Crystal record: Pd2AlSn (Pmc21)

Pd2AlSn was built from PdSn (Pnma) by making a 1 + 1 superlattice of Sn and Al (010) planes.

Structure relaxed by r2SCAN in our DFT code. Also run on that structure: the hybrid HSEsol+SOC (our DFT code). Relaxed separately: the hybrid HSE06 (our DFT code) and PBEsol (our DFT code).

Computing times, on virtual CPUs of a shared AMD EPYC server
Method | k-points | One run
r2SCAN (our DFT code) | 11×7×7 | 2.1 min on 1 CPU
r2SCAN (GPAW) | 11×7×7 | not given
PBEsol (our DFT code) | 11×7×7 | 79 s on 1 CPU
r2SCAN (our DFT code, second run) | 11×7×7 | 85 s on 1 CPU
HSEsol+SOC (our DFT code) | 10×7×7 | 6.7 min on 16 CPUs
HSE06 (our DFT code) | 10×7×7 | 71 s on 12 CPUs
One run is the wall time to compute the 8-atom cell from scratch, at fixed geometry with those k-points, plus any analysis of its bands, orbitals and charges, which differs between methods.

HSE06 tends to make a metal's bands too wide and its moments too large, so a GGA is often nearer to measurement. HSEsol+SOC tends to make a metal's bands too wide and its moments too large, so a GGA is often nearer to measurement. HSEsol is HSE06's screened hybrid on PBEsol in place of PBE. The density of states is a broadened average over interpolated bands, and can be 20% or more from the value at the Fermi level itself.

The crystal is orthorhombic (Pmc21). Its primitive cell in JSON:
{"lattice_angstrom": [[0.0, 0.0, -3.4394], [0.0, -6.1016, 0.0], [-6.6594, 0.0, 0.0]], "species": ["Pd", "Pd", "Pd", "Pd", "Al", "Al", "Sn", "Sn"], "fractional": [[0.75, 0.5046, 0.3247], [0.25, 0.5083, 0.697], [0.25, 0.0083, 0.803], [0.75, 0.0046, 0.1753], [0.75, 0.305, 0.9195], [0.75, 0.805, 0.5805], [0.25, 0.682, 0.0677], [0.25, 0.182, 0.4323]]}

Property | Method and value
Formation energy (eV/atom) | r2SCAN gives −0.595, HSE06 gives −0.762, PBEsol gives −0.631
Volume per atom (Å³) | r2SCAN gives 17.47, HSE06 gives 17.42, PBEsol gives 17.19
Bulk modulus (GPa) | PBEsol gives 128
Density of states within 0.4 eV of E_F (states/eV per atom) | r2SCAN gives 0.26, HSE06 gives 0.23, PBEsol gives 0.28, HSEsol+SOC gives 0.22

It has no band gap in r2SCAN. It has none in HSEsol+SOC or HSE06 either.

At 0 K, PBEsol finds no imaginary vibration at the zone centre.